Relaxed structures: InGa3Te4

In InGa3Te4, one In atom in 4 was replaced by Zn, Cd or Sn. All runs used one cell of 32 atoms, in which the atoms and the lattice relaxed.

Cd substituting for In in InGa3Te4 (P3m1), 1 in 4, relaxed in PBE+D3(BJ) (GPAW):
{"group": "P3m1", "cell": {"a": 8.256, "c": 16.693}, "sites": [["Cd", "1a", 0, 0, 0.6758], ["Ga", "1a", 0, 0, 0.8283], ["Ga", "1b", "1/3", "2/3", 0.1757], ["Ga", "1b", "1/3", "2/3", 0.3228], ["Ga", "3d", 0.3339, 0.1669, 0.176], ["Ga", "3d", 0.3339, 0.1669, 0.3231], ["Ga", "3d", 0.5024, 0.0048, 0.8326], ["In", "3d", 0.5036, 0.0071, 0.6756], ["Te", "1a", 0, 0, 0.1013], ["Te", "1a", 0, 0, 0.3976], ["Te", "1b", "1/3", "2/3", 0.5912], ["Te", "1b", "1/3", "2/3", 0.9046], ["Te", "3d", 0.0004, 0.5002, 0.3981], ["Te", "3d", 0.3321, 0.166, 0.5863], ["Te", "3d", 0.3323, 0.1661, 0.9087], ["Te", "3d", 0.5, 0, 0.1006]]}
